Relaxed structures: Ca2LaIr

Films of Ca2LaIr with (010) faces were cut to different thicknesses. Each has the bulk's composition, and bare surfaces. Indices refer to the conventional cell of the ordered crystal (Pnma). The in-plane lattice was held at the bulk's, and all atoms relaxed.

Ca2LaIr (Pnma), relaxed in r2SCAN+SOC:
{"group": "Pnma", "cell": {"a": 7.63, "b": 9.717, "c": 6.627}, "sites": [["Ca", "8d", 0.1657, 0.0695, 0.1674], ["Ir", "4c", 0.1287, 0.75, 0.9851], ["La", "4c", 0.0521, 0.25, 0.6503]]}

The (010) surface of Ca2LaIr (Pnma), 4.8 Å film, relaxed in r2SCAN:
8
Lattice="6.6433 0 0 0 7.6147 0 0 0 16.4735" pbc="T T F"
Ca 1.288 1.229 6.537
Ca 2.033 5.036 6.537
La 4.573 0.476 8.237
Ir 3.087 2.834 8.237
La 5.392 4.283 8.237
Ir 0.235 6.641 8.237
Ca 1.288 1.229 9.936
Ca 2.033 5.036 9.936

The (010) surface of Ca2LaIr (Pnma), 4.8 Å film, relaxed in PBEsol:
8
Lattice="6.5007 0 0 0 7.5333 0 0 0 16.4735" pbc="T T F"
Ca 1.217 1.236 6.542
Ca 2.033 5.002 6.542
La 4.427 0.429 8.237
Ir 2.99 2.806 8.237
La 5.324 4.196 8.237
Ir 0.26 6.572 8.237
Ca 1.217 1.236 9.931
Ca 2.033 5.002 9.931

The (010) surface of Ca2LaIr (Pnma), 9.6 Å film, relaxed in r2SCAN:
16
Lattice="6.6433 0 0 0 7.6147 0 0 0 21.2588" pbc="T T F"
Ca 1.296 1.222 6.569
Ca 2.026 5.029 6.569
La 4.53 0.444 7.961
La 5.435 4.252 7.961
Ir 3.178 2.807 8.334
Ir 0.144 6.615 8.334
Ca 1.165 1.263 10.01
Ca 2.157 5.07 10.01
Ca 4.487 2.545 11.249
Ca 5.478 6.352 11.249
Ir 6.5 1 12.925
Ir 3.465 4.807 12.925
La 1.208 3.363 13.298
La 2.113 7.17 13.298
Ca 4.617 2.586 14.69
Ca 5.348 6.393 14.69

The (010) surface of Ca2LaIr (Pnma), 14.4 Å film, relaxed in r2SCAN:
24
Lattice="6.6433 0 0 0 7.6147 0 0 0 26.0442" pbc="T T F"
Ca 1.28 1.195 6.5
Ca 2.042 5.003 6.5
La 4.495 0.435 7.969
La 5.47 4.242 7.969
Ir 3.171 2.817 8.285
Ir 0.151 6.624 8.285
Ca 1.136 1.292 9.915
Ca 2.186 5.099 9.915
Ca 4.443 2.554 11.24
Ca 5.522 6.361 11.24
Ir 6.554 1.003 13.022
La 1.04 3.409 13.022
Ir 3.411 4.81 13.022
La 2.282 7.217 13.022
Ca 4.443 2.554 14.804
Ca 5.522 6.361 14.804
Ca 1.136 1.292 16.129
Ca 2.186 5.099 16.129
Ir 3.171 2.817 17.759
Ir 0.151 6.624 17.759
La 4.495 0.435 18.075
La 5.47 4.242 18.075
Ca 1.28 1.195 19.544
Ca 2.042 5.003 19.544

The (010) surface of Ca2LaIr (Pnma), 14.4 Å film, relaxed in PBEsol:
24
Lattice="6.5007 0 0 0 7.5333 0 0 0 26.0442" pbc="T T F"
Ca 1.205 1.203 6.575
Ca 2.046 4.969 6.575
La 4.343 0.39 8.076
La 5.408 4.156 8.076
Ir 3.07 2.791 8.336
Ir 0.181 6.557 8.336
Ca 1.076 1.298 9.979
Ca 2.174 5.065 9.979
Ca 4.315 2.503 11.26
Ca 5.436 6.27 11.26
Ir 6.385 0.989 13.022
La 0.968 3.415 13.022
Ir 3.366 4.756 13.022
La 2.283 7.181 13.022
Ca 4.315 2.503 14.784
Ca 5.436 6.27 14.784
Ca 1.076 1.298 16.065
Ca 2.174 5.065 16.065
Ir 3.07 2.791 17.708
Ir 0.181 6.557 17.708
La 4.343 0.39 17.968
La 5.408 4.156 17.968
Ca 1.205 1.203 19.47
Ca 2.046 4.969 19.47

The (010) surface of Ca2LaIr (Pnma), 14.4 Å film, relaxed in r2SCAN+SOC:
24
Lattice="6.628 0 0 0 7.6296 0 0 0 26.0442" pbc="T T F"
Ca 1.274 1.198 6.504
Ca 2.04 5.013 6.504
La 4.477 0.429 7.975
La 5.465 4.244 7.975
Ir 3.158 2.823 8.289
Ir 0.156 6.637 8.289
Ca 1.13 1.292 9.922
Ca 2.184 5.107 9.922
Ca 4.428 2.562 11.24
Ca 5.514 6.377 11.24
Ir 6.534 1.007 13.022
La 1.022 3.423 13.022
Ir 3.408 4.822 13.022
La 2.292 7.238 13.022
Ca 4.428 2.562 14.804
Ca 5.514 6.377 14.804
Ca 1.13 1.292 16.122
Ca 2.184 5.107 16.122
Ir 3.158 2.823 17.756
Ir 0.156 6.637 17.756
La 4.477 0.429 18.07
La 5.465 4.244 18.07
Ca 1.274 1.198 19.54
Ca 2.04 5.013 19.54
